Computed properties of BiNiO3 (R3m)

BiNiO3 was derived from BiFeO3 (R3m) by replacing Fe by Ni.

How was it computed?
We optimised the atoms and lattice with plane-wave r2SCAN in VASP, keeping the symmetry. For comparison we relaxed it with PBEsol (VASP) and the machine-learned potential CHGNet 0.3.0.

Computing times, on virtual CPUs of a shared Intel Xeon server
Method | k-points | One run
r2SCAN (VASP) | 10×10×10 | not given
r2SCAN (GPAW) | 10×10×10 | 6.3 min on 8 CPUs
PBEsol (VASP) | 10×10×10 | not given
rSCAN (VASP) | 10×10×10 | not given
MS-B86bl (VASP) | 10×10×10 | not given
CHGNet 0.3.0 | n/a | under 1 s on 1 CPU
PBEsol+DMFT (w2dynamics) | 14×14×14 | not given
One run is the wall time to compute the 5-atom cell from scratch, at fixed geometry with those k-points, plus any analysis of its bands, orbitals and charges, which differs between methods. DMFT's k-points and times are for primitive cells, which can have fewer atoms, and one run covers its bands and all the iterations of its loop.

A machine-learned potential finds that this structure, once disturbed, distorts and gains at least 119 meV per atom. r2SCAN tends to overstate a metal's moments. r2SCAN often misses the gap of magnetic compounds like this one. The spins were started parallel, and another order may lie lower.

Where are the atoms?
data_BiNiO3
_symmetry_space_group_name_H-M 'R3m'
_symmetry_Int_Tables_number 160
_cell_length_a 5.428
_cell_length_b 5.428
_cell_length_c 6.805
_cell_angle_alpha 90
_cell_angle_beta 90
_cell_angle_gamma 120
loop_
_atom_site_label
_atom_site_fract_x
_atom_site_fract_y
_atom_site_fract_z
O1 0.1587 0.3174 0.2277
Ni1 0 0 0.4183
Bi1 0 0 0.98

What does the calculation predict?
Property | Method and value
Formation energy (eV/atom) | r2SCAN gives −1.141
Spin moment per atom (μB) | r2SCAN gives 0.20, PBEsol gives 0.05
Volume per atom (Å³) | r2SCAN gives 11.57, CHGNet 0.3.0 gives 12.26
Bulk modulus (GPa) | CHGNet 0.3.0 gives 80

It has no band gap in r2SCAN, and the states at the Fermi level are mainly Ni d and O p. The hybrid HSE06 in the program VASP has no result, as it failed a test of convergence. Dynamical mean-field theory (PBEsol+DMFT in w2dynamics; U = 8.9 eV and J = 0.93 eV on Ni d; a static U of 8 eV on O p) describes the paramagnet at 600 K. Such results depend on U and J, and some true Mott insulators stay metals. The paramagnet is a metal whose quasiparticles are damped, so its mass enhancement is rough. It has a mass enhancement of 2.7 and no large unscreened d moment.

What has been measured?
A sample of this composition has been made, with a cell that fits P-1 (quoted by Ishiwata et al., 2005).

What is known of its stability?
At 0 K, CHGNet 0.3.0 finds it unstable, with imaginary vibration in a supercell of 40 atoms (down to 79i cm⁻¹).